Monoclinic Pt3PdSi2 from first principles

The starting structure is that of Pt2Si (I4/mmm), with 1/4 of the Pt replaced by Pd in one ordered arrangement.

Method
We optimised the atoms and lattice with plane-wave r2SCAN in our DFT code, keeping the symmetry. For comparison we relaxed it with PBEsol (our DFT code).

Computing times, on virtual CPUs of a shared Intel Xeon server
Method | k-points | One run
r2SCAN (our DFT code) | 11×11×6 | 4.5 min on 1 CPU
r2SCAN (VASP) | 11×11×6 | not given
PBEsol (our DFT code) | 11×11×6 | 2.2 min on 1 CPU
r2SCAN+rVV10 (our DFT code) | 11×11×6 | 2.1 min on 1 CPU
HSE06 (our DFT code) | 9×9×5 | 3.1 min on 4 CPUs
One run is the wall time to compute the 6-atom cell from scratch, at fixed geometry with those k-points, plus any analysis of its bands, orbitals and charges, which differs between methods.

The plasma energy is the unscreened one, from the bands' slopes on the Fermi surface, which was sampled on a fine grid of its own, and not on the k-mesh. It is not the plasmon's energy, which is shifted by transitions between bands. Among metals that have been measured, Drude fits to optical data mostly come within 10% of such values for simple and noble metals. They are up to about 40% lower for transition metals and their compounds, and lower still for strongly correlated ones. The mean over directions is a root mean square. Spin-orbit coupling can matter with Pt: in tests on metals with 5d elements, it lowered the plasma energy by 5% typically and 17% at most. The product ρλ of resistivity and mean free path follows from the Fermi surface alone, which was sampled on a fine grid of its own, and not on the k-mesh. It assumes one mean free path λ for all electrons, and gives neither ρ nor λ by itself. The smaller it is, the less resistivity a thin film's or wire's surfaces add. As a guide to real films it is rough: among metals that have been measured, fits to resistivity against thickness match it for some, and are larger for most, at times tenfold. The mean over directions is a harmonic one. Spin-orbit coupling can matter with Pt: in tests on W and Pt, it raised ρλ by 10 to 25%.

Properties
Property | r2SCAN | PBEsol
Formation energy (eV/atom) | −0.737 | −0.731
Volume per atom (Å³) | 15.37 | 15.20
Drude plasma energy (mean over directions), in eV | 6.38 | 6.18
Resistivity times mean free path, ρλ (mean over directions), in 10⁻¹⁶ Ω m² | 10.1 | 10.1

It has no band gap in r2SCAN. It has none in HSE06 either.

Stability
At 0 K, PBEsol finds it unstable against strain. The machine-learned potential PET-OMat-S relaxes the crystal into a higher symmetry, or very nearly so.

Structure
data_Pt3PdSi2
_symmetry_space_group_name_H-M 'Cm'
_symmetry_Int_Tables_number 8
_cell_length_a 6.928
_cell_length_b 4.051
_cell_length_c 6.93
_cell_angle_alpha 90
_cell_angle_beta 108.42
_cell_angle_gamma 90
loop_
_atom_site_label
_atom_site_fract_x
_atom_site_fract_y
_atom_site_fract_z
Si1 0.0005 0 0.0016
Si2 0.4995 0 0.4985
Pd1 0.6245 0 0.8741
Pt1 0.8755 0 0.6266
Pt2 0.1254 0 0.3758
Pt3 0.3745 0 0.1235